Computed properties of C20H13Br2N (P-1)

C20H13Br2N was derived from C20H13Br2P (P-1) by replacing P by N.

Method
The geometry is from HSE06+D3 (VASP, 520 eV cutoff) under symmetry constraints. Values from r2SCAN+D3(BJ) (our DFT code) follow a separate relaxation.

Computing times, on virtual CPUs of a shared AMD EPYC server
Method | k-points | One run
HSE06+D3 (VASP) | 2×2×2 | not given
r2SCAN+D3(BJ) (our DFT code) | 3×2×2 | 75 s on 2 CPUs
r2SCAN+D4 (VASP) | 3×2×2 | not given
TASK (VASP) | 3×2×2 | not given
CAM-B3LYP (our DFT code) | 2×1×1 | 55 s on 2 CPUs
One run is the wall time to compute the 72-atom cell from scratch, at fixed geometry with those k-points, plus any analysis of its bands, orbitals and charges, which differs between methods. Semilocal runs correct the energies, forces and stresses of HSE06+D3 (VASP) for a coarse k-mesh, and a single run's time leaves them out.

An atom moved by 1.9 Å as the cell relaxed, so its bonds may not be those that it was built with. The cell's proportions changed by 34% as it relaxed. The last HSE06+D3 run on this cell left a force of 0.07 eV/Å, so it isn't at rest in the electronic state that this run found. The formation energy's elemental references include the Br2 molecule and diamond-cubic C. HSE06+D3 (VASP): In tests on layered crystals, this functional mostly had a layer's own lattice within 1%, but put the layers 2 to 3% too far apart. The HSE06+D3 k-mesh is coarse, which can put its gap about 0.05 eV off.

Structure
The crystal is triclinic (P-1). Its primitive cell in extended XYZ format, in Å:
72
Lattice="9.2003 0.1524 0.5189 -3.1688 9.1472 -1.4281 -2.9216 -4.5653 10.6479" pbc="T T T"
H 3.132 3.582 6.698
H -0.022 1.152 3.041
H 1.917 4.756 9.141
H 1.193 -0.021 0.598
H 4.545 -0.327 7.815
H -1.435 5.062 1.924
H 3.544 -2.474 7.081
H -0.434 7.208 2.658
H -0.134 2.155 0.117
H 3.244 2.579 9.622
H -3.361 -0.372 9.394
H 6.471 5.107 0.345
H 2.238 -3.335 10.606
H 0.872 8.069 -0.867
H -1.309 -2.01 7.448
H 4.419 6.744 2.291
H 3.685 1.213 6.29
H -0.575 3.521 3.449
H -0.457 0.108 6.439
H 3.567 4.626 3.3
H -0.993 -0.754 9.554
H 4.103 5.488 0.185
H 3.71 3.137 0.488
H -0.6 1.597 9.251
H 1.921 -0.515 6.235
H 1.189 5.25 3.503
C -0.014 2.201 6.719
C 3.124 2.533 3.019
C 2.354 2.829 6.674
C 0.756 1.905 3.065
C 1.011 3.167 6.818
C 2.099 1.567 2.921
C -0.958 4.249 7.03
C 4.068 0.485 2.709
C 5.011 -3.502 9.956
C -1.901 8.236 -0.217
C -2.854 5.796 6.411
C 5.964 -1.062 3.328
C 4.687 -1.22 8.409
C -1.578 5.954 1.329
C -1.237 2.917 6.865
C 4.346 1.818 2.873
C 4.127 -2.417 7.992
C -1.017 7.151 1.747
C 5.584 -2.306 10.357
C -2.474 7.04 -0.618
C 5.414 -1.161 9.588
C -2.304 5.896 0.151
C 1.464 -3.041 9.908
C 1.645 7.776 -0.169
C -0.525 -2.288 8.141
C 3.635 7.022 1.598
C 1.106 5.596 7.348
C 2.003 -0.861 2.391
C 2.654 1.498 6.458
C 0.456 3.236 3.281
C 0.319 0.86 6.519
C 2.791 3.874 3.22
C -0.347 -1.59 9.324
C 3.457 6.324 0.415
C 0.653 -1.963 10.205
C 2.457 6.697 -0.467
C -1.853 5.38 7.296
C 4.963 -0.646 2.443
C 1.649 0.521 6.398
C 1.461 4.213 3.341
N 0.426 4.399 7.01
N 2.684 0.335 2.729
Br -2.922 2.142 7.041
Br 6.032 2.592 2.698
Br -3.083 4.968 4.732
Br 6.193 -0.233 5.007

Properties
Band gap (eV): HSE06+D3 gives 3.83, r2SCAN+D3(BJ) gives 3.05
Formation energy (eV/atom): r2SCAN+D3(BJ) gives −0.019
Volume per atom (Å³): HSE06+D3 gives 11.99, r2SCAN+D3(BJ) gives 11.62

In HSE06+D3 the gap is nearly direct; the valence edge is mainly C p; the conduction edge is mainly C p. CAM-B3LYP typically makes a semiconductor's gap 2.5 eV too wide. The hybrid CAM-B3LYP in our DFT code disagrees on the band gap, giving 6.47 eV.

Stability
At 0 K, rVV10 in our DFT code finds no imaginary vibration at the zone centre, though the machine-learned potential PET-OMat-S+D3(BJ) finds almost no stiffness against one strain.